Relaxed structures: Li2TaNbO6

One point defect at a time was put into Li2TaNbO6: Li vacancy (site 1 of 2); Li vacancy (site 2 of 2); Nb-on-Ta antisite. The perfect cell has 40 atoms. Its lattice was held, and the atoms relaxed.

A neutral Nb-on-Ta antisite in Li2TaNbO6 (R3), 40-atom cell, relaxed in PBEsol (VASP):
{"group": "R3", "cell": {"a": 10.276, "c": 13.793}, "sites": [["Li", "3a", 0, 0, 0.2193], ["Li", "3a", 0, 0, 0.7185], ["Li", "9b", 0.0003, 0.5004, 0.7178], ["Li", "9b", 0.0005, 0.5, 0.221], ["Nb", "3a", 0, 0, 0.5026], ["Nb", "3a", 0, 0, 0.9997], ["Nb", "9b", 0.1671, 0.3357, 0.8352], ["O", "9b", 0.0227, 0.8511, 0.9356], ["O", "9b", 0.024, 0.1719, 0.4355], ["O", "9b", 0.024, 0.6716, 0.4354], ["O", "9b", 0.0241, 0.3512, 0.9358], ["O", "9b", 0.1477, 0.476, 0.4356], ["O", "9b", 0.1483, 0.6724, 0.9355], ["O", "9b", 0.1609, 0.1428, 0.6021], ["O", "9b", 0.1611, 0.018, 0.1022], ["Ta", "9b", 0.1667, 0.3336, 0.3368]]}
